BaHf4O9 (Pmmn)

This crystal was modelled from BaTi4O9 (Pmmn) by replacing Ti by Hf.

The geometry is from r2SCAN (VASP, 520 eV cutoff) under symmetry constraints. Single-point runs followed with G0W0@PBE (VASP). Values from PBEsol (VASP) and the machine-learned potential CHGNet 0.3.0 follow a separate relaxation.

Computing times, on virtual CPUs of a shared Intel Xeon server
Method | k-points | One run
r2SCAN (VASP) | 9×2×5 | 6.7 min on 16 CPUs
PBEsol (VASP) | 9×2×5 | 3.8 min on 16 CPUs
HSE06 (VASP) | 5×1×3 | 37 min on 16 CPUs
G0W0@PBE (VASP) | 3×1×2 | 55 min on 16 CPUs
evGW0@r2SCAN (VASP) | 3×1×2 | 54 min on 16 CPUs
CHGNet 0.3.0 | n/a | under 1 s on 1 CPU
One run is the wall time to compute the 28-atom cell from scratch, at fixed geometry with those k-points, plus any analysis of its bands, orbitals and charges, which differs between methods.

The G0W0@PBE gap is rough, as its basis and k-mesh aren't fully converged.

Orthorhombic, Pmmn (No. 59, origin choice 1), with a = 3.965 Å, b = 15.702 Å, c = 6.691 Å
O 2b (1/2, 0, 0.155), 4e (0, 0.2428, 0.644), 4e (0, 0.1548, 0.245), 4e (0, 0.3469, 0.061), 4e (0, 0.4018, 0.457)
Hf 4e (0, 0.2885, 0.312), 4e (0, 0.3796, 0.768)
Ba 2a (0, 0, 0.728)

Ba has 4 O at 2.80 Å; Hf has 6 O at 1.91 to 2.33 Å.

Property | Method and value
Band gap (eV) | r2SCAN gives 5.07, G0W0@PBE gives 5.83, PBEsol gives 4.50
Formation energy (eV/atom) | r2SCAN gives −3.776, PBEsol gives −3.525
Volume per atom (Å³) | r2SCAN gives 14.88, PBEsol gives 14.82, CHGNet 0.3.0 gives 15.14
Harmonic-mean electron mass (m_e) | PBEsol gives 0.535

In r2SCAN the gap is indirect; the valence edge is mainly O p. The self-consistent evGW0@r2SCAN in the program VASP gives a band gap of 6.18 eV.

At 0 K, CHGNet 0.3.0 finds a vibration that is very soft or unstable.